Relaxed structures: BaCuGa2

Films of BaCuGa2 were cut with (001) or (110) faces. Each has the bulk's composition, and bare surfaces. Indices refer to the conventional cell of the ordered crystal (Cmcm). The in-plane lattice was held at the bulk's, and all atoms relaxed.

The (001) surface of BaCuGa2 (Cmcm), 10.6 Å film, relaxed in PBEsol:
12
Lattice="6.3908 0 0 -1.3187 3.8879 0 0 0 22.7463" pbc="T T F"
Ga 3.83 1.299 6.687
Ba 0.581 0.197 7.445
Cu 2.498 3.015 7.827
Ga 3.537 1.2 9.205
Ga 1.285 2.603 9.989
Cu 2.583 0.876 11.373
Ba 4.516 3.699 11.373
Ga 1.285 2.603 12.758
Ga 3.537 1.2 13.542
Cu 2.498 3.015 14.919
Ba 0.581 0.197 15.302
Ga 3.83 1.299 16.059

The (110) surface of BaCuGa2 (Cmcm), 7.8 Å film, relaxed in PBEsol:
16
Lattice="7.0938 0 0 0 6.3908 0 0 0 19.3804" pbc="T T F"
Ga 4.037 4.939 6.639
Ga 6.604 4.939 6.639
Cu 1.773 4.177 6.971
Ba 5.32 1.869 7.36
Ba 1.773 0.865 7.866
Cu 5.32 5.119 8.793
Ga 0.399 3.909 9.059
Ga 3.148 3.909 9.059
Ga 3.945 0.047 10.321
Ga 6.695 0.047 10.321
Cu 1.773 5.228 10.588
Ba 5.32 3.091 11.515
Ba 1.773 2.087 12.021
Cu 5.32 6.17 12.409
Ga 0.49 5.408 12.741
Ga 3.057 5.408 12.741
